Relaxed structures: Sn4GeSeTe4

The amount of Sb in Sn4GeSeTe4 was varied, by putting it in place of one Te atom (site 3 of 4) in cells of 30 and 10 atoms. In each cell the atoms and the lattice relaxed.

Sb substituting for Te (site 3 of 4) in Sn4GeSeTe4 (R3m), 8.33% Sb, relaxed in PBEsol (VASP):
30
Lattice="-0.0396 7.5011 0.0136 6.4368 3.7163 0.0272 -2.2032 -1.272 -17.8141" pbc="T T T"
Ge 4.237 2.446 -17.724
Ge -0.082 2.467 -17.7
Ge 2.056 6.197 -17.686
Se -0.046 -0.027 -16.121
Se 2.075 3.719 -16.104
Se 4.219 7.439 -16.091
Sn 2.097 1.211 -14.608
Sn -0.074 4.969 -14.606
Sn 4.227 4.952 -14.592
Te -0.053 2.472 -12.631
Te 4.251 2.454 -12.609
Te 2.075 6.219 -12.618
Sn -0.035 -0.02 -10.809
Sn 2.099 3.724 -10.838
Sn 4.235 7.457 -10.824
Te 2.125 1.227 -8.888
Te -0.056 4.978 -8.888
Te 4.243 4.963 -8.874
Sn -0.032 2.424 -7.066
Sn 4.322 2.495 -7.05
Sn 2.044 6.261 -7.053
Sb -0.014 -0.008 -5.195
Te 2.116 3.731 -5.154
Te 4.249 7.469 -5.14
Sn 2.08 1.201 -3.431
Sn 4.325 4.93 -3.422
Sn -0.045 5.066 -3.435
Te -0.016 2.5 -1.416
Te 4.284 2.474 -1.399
Te 2.117 6.238 -1.402

Sb substituting for Te (site 3 of 4) in Sn4GeSeTe4 (R3m), 25% Sb, relaxed in PBEsol (VASP):
10
Lattice="4.283 0 0 -2.1415 -3.7092 0 0 2.4728 -17.7988" pbc="T T T"
Ge 2.141 -1.236 -17.732
Se 0 0 -16.13
Sn 2.142 1.236 -14.599
Te 2.141 -1.236 -12.632
Sn 0 0 -10.777
Te 0 -2.473 -8.887
Sn 2.142 -1.236 -6.969
Sb 0 0 -5.185
Sn 0 -2.473 -3.533
Te 2.142 -1.236 -1.449
